Relaxed structures: Be4S3O

In Be4S3O, every S atom was replaced by Se or Te. Each began in the structure of Be4S3O, and the atoms and the lattice relaxed within its symmetry.

Be4S3O (P-43m), relaxed in r2SCAN+rVV10 (our DFT code):
{"group": "P-43m", "cell": {"a": 4.601}, "sites": [["Be", "4e", 0.2795, 0.2795, 0.2795], ["O", "1b", 0.5, 0.5, 0.5], ["S", "3d", 0, 0, 0.5]]}

Be4Se3O (P-43m), relaxed in AM05 (VASP):
{"group": "P-43m", "cell": {"a": 4.818}, "sites": [["Be", "4e", 0.2874, 0.2874, 0.2874], ["O", "1b", 0.5, 0.5, 0.5], ["Se", "3d", 0, 0, 0.5]]}

Be4Se3O (P-43m), relaxed in r2SCAN+rVV10 (our DFT code):
{"group": "P-43m", "cell": {"a": 4.822}, "sites": [["Be", "4e", 0.2871, 0.2871, 0.2871], ["O", "1b", 0.5, 0.5, 0.5], ["Se", "3d", 0, 0, 0.5]]}

Be4Te3O (P-43m), relaxed in AM05 (VASP):
{"group": "P-43m", "cell": {"a": 5.182}, "sites": [["Be", "4e", 0.3008, 0.3008, 0.3008], ["O", "1b", 0.5, 0.5, 0.5], ["Te", "3d", 0, 0, 0.5]]}

Be4Te3O (P-43m), relaxed in r2SCAN+rVV10 (our DFT code):
{"group": "P-43m", "cell": {"a": 5.198}, "sites": [["Be", "4e", 0.3002, 0.3002, 0.3002], ["O", "1b", 0.5, 0.5, 0.5], ["Te", "3d", 0, 0, 0.5]]}

Be4Se3O (P-43m), held on the lattice of Be4S3O, relaxed in r2SCAN (our DFT code):
{"group": "P-43m", "cell": {"a": 4.61}, "sites": [["Be", "4e", 0.2883, 0.2883, 0.2883], ["O", "1b", 0.5, 0.5, 0.5], ["Se", "3d", 0, 0, 0.5]]}

Be4Se3O (P-43m), held on the lattice of Be4S3O, relaxed in PBEsol (our DFT code):
{"group": "P-43m", "cell": {"a": 4.585}, "sites": [["Be", "4e", 0.289, 0.289, 0.289], ["O", "1b", 0.5, 0.5, 0.5], ["Se", "3d", 0, 0, 0.5]]}

Be4Se3O (P-43m), held on the lattice of Be4S3O, relaxed in AM05 (VASP):
{"group": "P-43m", "cell": {"a": 4.595}, "sites": [["Be", "4e", 0.2889, 0.2889, 0.2889], ["O", "1b", 0.5, 0.5, 0.5], ["Se", "3d", 0, 0, 0.5]]}

Be4Se3O (P-43m), held on the lattice of Be4S3O, relaxed in r2SCAN+rVV10 (our DFT code):
{"group": "P-43m", "cell": {"a": 4.601}, "sites": [["Be", "4e", 0.2885, 0.2885, 0.2885], ["O", "1b", 0.5, 0.5, 0.5], ["Se", "3d", 0, 0, 0.5]]}
